Relaxed structures: Pd3In

In Pd3In, a fraction x of the In atoms was replaced by Mg. Every composition used one cell of 8 atoms with 2 of these sites, and the atoms and the lattice relaxed.

Pd3In (Fmmm), relaxed in r2SCAN (VASP):
{"group": "Fmmm", "cell": {"a": 5.834, "b": 5.836, "c": 7.55}, "sites": [["In", "4b", 0, 0, 0.5], ["Pd", "4a", 0, 0, 0], ["Pd", "8f", 0.25, 0.25, 0.25]]}

Pd3In (Fmmm), relaxed in PBEsol (VASP):
{"group": "Fmmm", "cell": {"a": 5.78, "b": 5.782, "c": 7.496}, "sites": [["In", "4b", 0, 0, 0.5], ["Pd", "4a", 0, 0, 0], ["Pd", "8f", 0.25, 0.25, 0.25]]}

Pd3In (Fmmm), relaxed in vdW-DF3-opt2 (Quantum ESPRESSO):
{"group": "Fmmm", "cell": {"a": 5.828, "b": 5.829, "c": 7.541}, "sites": [["In", "4b", 0, 0, 0.5], ["Pd", "4a", 0, 0, 0], ["Pd", "8f", 0.25, 0.25, 0.25]]}

Pd3In (Fmmm), relaxed in LAK (VASP):
{"group": "Fmmm", "cell": {"a": 6.004, "b": 6.009, "c": 7.723}, "sites": [["In", "4b", 0, 0, 0.5], ["Pd", "4a", 0, 0, 0], ["Pd", "8f", 0.25, 0.25, 0.25]]}

Pd3In (Fmmm), relaxed in LDA (SIESTA):
{"group": "Fmmm", "cell": {"a": 5.742, "b": 5.743, "c": 7.416}, "sites": [["In", "4b", 0, 0, 0.5], ["Pd", "4a", 0, 0, 0], ["Pd", "8f", 0.25, 0.25, 0.25]]}

Pd6MgIn (Cmmm), relaxed in PBEsol (VASP):
{"group": "Cmmm", "cell": {"a": 5.675, "b": 7.607, "c": 5.68}, "sites": [["In", "2d", 0, 0, 0.5], ["Mg", "2b", 0, 0.5, 0], ["Pd", "2a", 0, 0, 0], ["Pd", "2c", 0, 0.5, 0.5], ["Pd", "8m", 0.25, 0.25, 0.2472]]}

Pd6MgIn (Cmmm), relaxed in vdW-DF3-opt2 (Quantum ESPRESSO):
{"group": "Cmmm", "cell": {"a": 5.726, "b": 7.639, "c": 5.734}, "sites": [["In", "2d", 0, 0, 0.5], ["Mg", "2b", 0, 0.5, 0], ["Pd", "2a", 0, 0, 0], ["Pd", "2c", 0, 0.5, 0.5], ["Pd", "8m", 0.25, 0.25, 0.247]]}

Pd6MgIn (Cmmm), relaxed in LAK (VASP):
{"group": "Cmmm", "cell": {"a": 5.907, "b": 7.748, "c": 5.922}, "sites": [["In", "2d", 0, 0, 0.5], ["Mg", "2b", 0, 0.5, 0], ["Pd", "2a", 0, 0, 0], ["Pd", "2c", 0, 0.5, 0.5], ["Pd", "8m", 0.25, 0.25, 0.246]]}

Pd6MgIn (Cmmm), relaxed in LDA (SIESTA):
{"group": "Cmmm", "cell": {"a": 5.634, "b": 7.509, "c": 5.646}, "sites": [["In", "2d", 0, 0, 0.5], ["Mg", "2b", 0, 0.5, 0], ["Pd", "2a", 0, 0, 0], ["Pd", "2c", 0, 0.5, 0.5], ["Pd", "8m", 0.25, 0.25, 0.2462]]}

Pd3Mg (Fmmm), relaxed in r2SCAN (VASP):
{"group": "Fmmm", "cell": {"a": 5.605, "b": 5.608, "c": 7.773}, "sites": [["Mg", "4b", 0, 0, 0.5], ["Pd", "4a", 0, 0, 0], ["Pd", "8f", 0.25, 0.25, 0.25]]}

Pd3Mg (Fmmm), relaxed in PBEsol (VASP):
{"group": "Fmmm", "cell": {"a": 5.571, "b": 5.572, "c": 7.708}, "sites": [["Mg", "4b", 0, 0, 0.5], ["Pd", "4a", 0, 0, 0], ["Pd", "8f", 0.25, 0.25, 0.25]]}

Pd3Mg (started in Fmmm), relaxed in LDA (SIESTA):
{"group": "I4/mmm", "cell": {"a": 3.907, "c": 7.613}, "sites": [["Mg", "2b", 0, 0, 0.5], ["Pd", "2a", 0, 0, 0], ["Pd", "4d", 0, 0.5, 0.25]]}
